Crystal record: YCu2P2 (P-3m1)

YCu2P2 was modelled from LaCu2P2 (P-3m1) by replacing La by Y.

How was it computed?
We optimised the atoms and lattice with plane-wave r2SCAN in our DFT code, keeping the symmetry. For comparison we relaxed it with PBEsol (our DFT code).

Computing times, on virtual CPUs of a shared AMD EPYC server
Method | k-points | One run
r2SCAN (our DFT code) | 11×11×6 | 34 s on 1 CPU
PBEsol (our DFT code) | 11×11×6 | 22 s on 1 CPU
TPSS (Quantum ESPRESSO) | 11×11×6 | not given
SCAN+rVV10 (VASP) | 11×11×6 | not given
HSE06 (our DFT code) | 9×9×5 | 36 s on 4 CPUs
HSE03 (our DFT code) | 9×9×5 | 41 s on 4 CPUs
One run is the wall time to compute the 5-atom cell from scratch, at fixed geometry with those k-points, plus any analysis of its bands, orbitals and charges, which differs between methods.

The formation energy's elemental references include orthorhombic P. The plasma energy is the unscreened one, from the bands' slopes on the Fermi surface, which was sampled on a fine grid of its own, and not on the k-mesh. It is not the plasmon's energy, which is shifted by transitions between bands. Among metals that have been measured, Drude fits to optical data mostly come within 10% of such values for simple and noble metals. They are up to about 40% lower for transition metals and their compounds, and lower still for strongly correlated ones. The mean over directions is a root mean square. The resistivity is only the part that phonons cause in a perfect, ordered crystal, by the Boltzmann equation with harmonic phonons and no thermal expansion. In tests, half of 74 compounds measured 1.1 to 2 times r2SCAN's value, or 1.2 to 2.1 times PBEsol's, in part from their defects. A quarter measured more, carbides often several times as much, and a few about a third less than was computed. The mean over directions is the inverse of the mean conductivity, and is near a polycrystal's value.

Where are the atoms?
data_YCu2P2
_symmetry_space_group_name_H-M 'P-3m1'
_symmetry_Int_Tables_number 164
_cell_length_a 3.894
_cell_length_b 3.894
_cell_length_c 6.406
_cell_angle_alpha 90
_cell_angle_beta 90
_cell_angle_gamma 120
loop_
_atom_site_label
_atom_site_fract_x
_atom_site_fract_y
_atom_site_fract_z
P1 0.6667 0.3333 0.2667
Cu1 0.3333 0.6667 0.3649
Y1 0 0 0

What does the calculation predict?
Property | Method and value
Formation energy (eV/atom) | r2SCAN gives −0.846, PBEsol gives −0.781
Volume per atom (Å³) | r2SCAN gives 16.82, PBEsol gives 16.33
Resistivity from phonons at 300 K (mean over directions), in μΩ cm | r2SCAN gives 14.6, PBEsol gives 13.2
Drude plasma energy (mean over directions), in eV | r2SCAN gives 4.83, PBEsol gives 5.01

It has no band gap in r2SCAN, and the states at the Fermi level are mainly P p and Cu d. It has none in HSE06 or HSE03 either.

What is known of its stability?
At 0 K, r2SCAN finds no imaginary vibration in a supercell of 160 atoms.